Y2IrAuC (P4/mmm)

The starting structure is a calculated one from the Open Quantum Materials Database.

We optimised the atoms and lattice with plane-wave r2SCAN in our DFT code, keeping the symmetry. For comparison we relaxed it with the hybrid HSE06 (our DFT code).

Computing times, on virtual CPUs of a shared AMD EPYC server
Method | k-points | One run
r2SCAN (our DFT code) | 7×7×9 | 30 s on 1 CPU
r2SCAN (VASP) | 7×7×9 | not given
MS0 (VASP) | 7×7×9 | not given
r2SCAN+SOC (our DFT code) | 7×7×9 | 68 s on 1 CPU
HSE06 (our DFT code) | 6×6×7 | 58 s on 2 CPUs
One run is the wall time to compute the 5-atom cell from scratch, at fixed geometry with those k-points, plus any analysis of its bands, orbitals and charges, which differs between methods.

The formation energy's elemental references include diamond-cubic C. The plasma energy is the unscreened one, from the bands' slopes on the Fermi surface, which was sampled on a fine grid of its own, and not on the k-mesh. It is not the plasmon's energy, which is shifted by transitions between bands. Among metals that have been measured, Drude fits to optical data mostly come within 10% of such values for simple and noble metals. They are up to about 40% lower for transition metals and their compounds, and lower still for strongly correlated ones. The mean over directions is a root mean square. Spin-orbit coupling can matter with Au and Ir: in tests on metals with 5d elements, it lowered the plasma energy by 5% typically and 17% at most. The product ρλ of resistivity and mean free path follows from the Fermi surface alone, which was sampled on a fine grid of its own, and not on the k-mesh. It assumes one mean free path λ for all electrons, and gives neither ρ nor λ by itself. The smaller it is, the less resistivity a thin film's or wire's surfaces add. As a guide to real films it is rough: among metals that have been measured, fits to resistivity against thickness match it for some, and are larger for most, at times tenfold. The mean over directions is a harmonic one. Spin-orbit coupling can matter with Au and Ir: in tests on W and Pt, it raised ρλ by 10 to 25%. HSE06 tends to make a metal's bands too wide and its moments too large, so a GGA is often nearer to measurement.

The crystal is tetragonal (P4/mmm). Its primitive cell in POSCAR format:
Y2IrAuC
1.0
5.0095 0 0
0 5.0095 0
0 0 3.8329
C Y Ir Au
1 2 1 1
Direct
0 0 0.5
0 0.5 0.5
0.5 0 0.5
0 0 0
0.5 0.5 0

Property | Method and value
Formation energy (eV/atom) | r2SCAN gives −0.844, HSE06 gives −0.816
Volume per atom (Å³) | r2SCAN gives 19.24, HSE06 gives 19.18
Drude plasma energy (mean over directions), in eV | r2SCAN gives 4.32
Resistivity times mean free path, ρλ (mean over directions), in 10⁻¹⁶ Ω m² | r2SCAN gives 18.5

It has no band gap in r2SCAN. It has none in HSE06 either.

At 0 K, PBEsol in our DFT code finds an imaginary vibration in a supercell of 180 atoms, which may only come from too few k-points, though HSE06 finds no imaginary vibration at the zone centre.